Relaxed structures: WMoN

Films of WMoN with (110) faces were cut to different thicknesses. Each has the bulk's composition, and bare surfaces. The in-plane lattice was held at the bulk's, and all atoms relaxed.

The (110) surface of WMoN (I41md), 4.5 Å film, relaxed in PBE (CP2K):
9
Lattice="4.991 0.0131 0 -1.3435 4.8068 0 0 0 15.9967" pbc="T T F"
N 0.234 3.641 6.372
Mo 1.702 2.357 6.64
W 0.122 0.039 6.699
W 2.453 0.039 7.998
Mo -0.609 2.356 7.998
N 2.74 3.611 7.998
W 1.819 2.282 9.298
Mo 0.018 0.131 9.357
N 3.374 1.208 9.624

The (110) surface of WMoN (I41md), 6.0 Å film, relaxed in PBE (CP2K):
12
Lattice="4.991 0.0131 0 -1.3435 4.8068 0 0 0 17.495" pbc="T T F"
N 0.241 3.654 6.286
Mo 1.732 2.447 6.655
W -1.258 4.756 6.704
Mo -0.56 2.32 7.944
W 2.394 0.055 7.984
N 2.73 3.619 8.034
N 3.401 1.215 9.461
W 1.722 2.459 9.511
Mo -1.231 4.723 9.551
Mo 2.404 0.043 10.84
W -0.586 2.353 10.791
N 0.913 1.25 11.209

The (110) surface of WMoN (I41md), 7.5 Å film, relaxed in PBE (CP2K):
15
Lattice="4.991 0.0131 0 -1.3435 4.8068 0 0 0 18.9933" pbc="T T F"
N 0.233 3.632 6.28
Mo 1.707 2.419 6.616
W -1.22 4.783 6.662
W 2.409 0.051 8.01
Mo -0.559 2.358 8.001
N 2.732 3.607 7.979
N 3.384 1.229 9.497
W 1.702 2.502 9.497
Mo -1.226 4.718 9.497
N 0.918 1.21 11.014
W 4.253 2.488 10.983
Mo 1.226 4.718 10.992
W -1.287 4.694 12.331
Mo 1.783 2.52 12.377
N 0.215 3.609 12.713
